Relaxed structures: Ag2ZnSiO4

In Ag2ZnSiO4, a fraction x of the O atoms was replaced by S. Every composition used one cell of 16 atoms with 8 of these sites, and the atoms and the lattice relaxed.

Ag2ZnSiSO3 (Pc), relaxed in PBEsol (VASP):
{"group": "Pc", "cell": {"a": 5.767, "b": 5.109, "c": 9.134, "beta": 122.17}, "sites": [["Ag", "2a", 0.5402, 0.1979, 0.4802], ["Ag", "2a", 0.7227, 0.243, 0.2357], ["O", "2a", 0.0056, 0.1706, 0.5812], ["O", "2a", 0.1474, 0.3652, 0.2389], ["O", "2a", 0.2812, 0.2048, 0.9393], ["S", "2a", 0.618, 0.2812, 0.7724], ["Si", "2a", 0.2254, 0.3226, 0.7581], ["Zn", "2a", 0.0365, 0.1881, 0.0231]]}

Ag4Zn2Si2S5O3 (P1), relaxed in PBEsol (VASP):
16
Lattice="6.0006 -0.042 -0.2441 -0.0412 6.1341 -0.1363 -6.1761 -0.1312 7.7968" pbc="T T T"
S 5.377 5.116 -0.241
Ag 2.927 5.085 0.128
O -0.432 2.476 1.468
Si 0.08 4.016 1.676
O 1.685 4.187 1.871
Ag 3.559 1.83 1.999
Zn 2.746 4.728 3.381
S -0.95 4.823 3.401
S 2.267 0.89 3.793
Ag -0.197 1.08 3.932
Ag -0.124 3.767 5.453
S -3.667 3.844 5.678
Si -2.965 1.843 5.843
O -1.346 1.662 5.968
Zn -0.222 1.108 7.511
S -3.905 1.177 7.64

Ag4Zn2Si2S7O (P1), relaxed in PBEsol (VASP):
16
Lattice="6.2952 -0.0319 -0.0286 -0.0309 6.3969 -0.0552 -6.1946 -0.0418 7.8191" pbc="T T T"
Ag 3.22 5.316 0.008
Zn -0.018 1.364 0.205
S 5.667 5.456 0.156
O -0.554 2.656 1.552
Si -0.037 4.178 1.802
Ag 3.437 2.128 1.908
S 2.1 4.299 1.958
S -0.881 4.997 3.594
Zn 3.113 5.111 3.84
S 2.643 0.998 4.016
Ag 0.267 0.626 4.354
S -3.761 4.042 5.793
Ag 0.052 4.284 5.812
Si -3.07 2.023 5.872
S -0.931 1.964 5.992
S -3.884 1.179 7.652
